Relaxed structures: HgSe

The crystal structure of HgSe was changed from zinc blende to wurtzite, NiAs type or P3221. The composition was held, and the atoms and the lattice relaxed within each structure's symmetry.

HgSe (F-43m), relaxed in PBE+D3(BJ) (our DFT code):
{"group": "F-43m", "cell": {"a": 6.173}, "sites": [["Hg", "4a", 0, 0, 0], ["Se", "4c", 0.25, 0.25, 0.25]]}

HgSe (P63mc), relaxed in PBE+D3(BJ) (our DFT code):
{"group": "P6_3mc", "cell": {"a": 4.362, "c": 7.146}, "sites": [["Hg", "2b", "1/3", "2/3", 0.0005], ["Se", "2b", "1/3", "2/3", 0.3755]]}

HgSe (P63/mmc), unstable to distortion according to a learned potential, relaxed in PBE+D3(BJ) (our DFT code):
{"group": "P6_3/mmc", "cell": {"a": 3.981, "c": 6.913}, "sites": [["Hg", "2a", 0, 0, 0], ["Se", "2c", "1/3", "2/3", 0.25]]}

HgSe (P63/mmc), unstable to distortion according to a learned potential, relaxed in LDA (CP2K):
{"group": "P6_3/mmc", "cell": {"a": 3.943, "c": 6.774}, "sites": [["Hg", "2a", 0, 0, 0], ["Se", "2c", "1/3", "2/3", 0.25]]}

HgSe (P3221), relaxed in PBE+D3(BJ) (our DFT code):
{"group": "P3_221", "cell": {"a": 4.28, "c": 9.769}, "sites": [["Hg", "3a", 0, 0.6786, "1/3"], ["Se", "3b", 0, 0.5265, "5/6"]]}
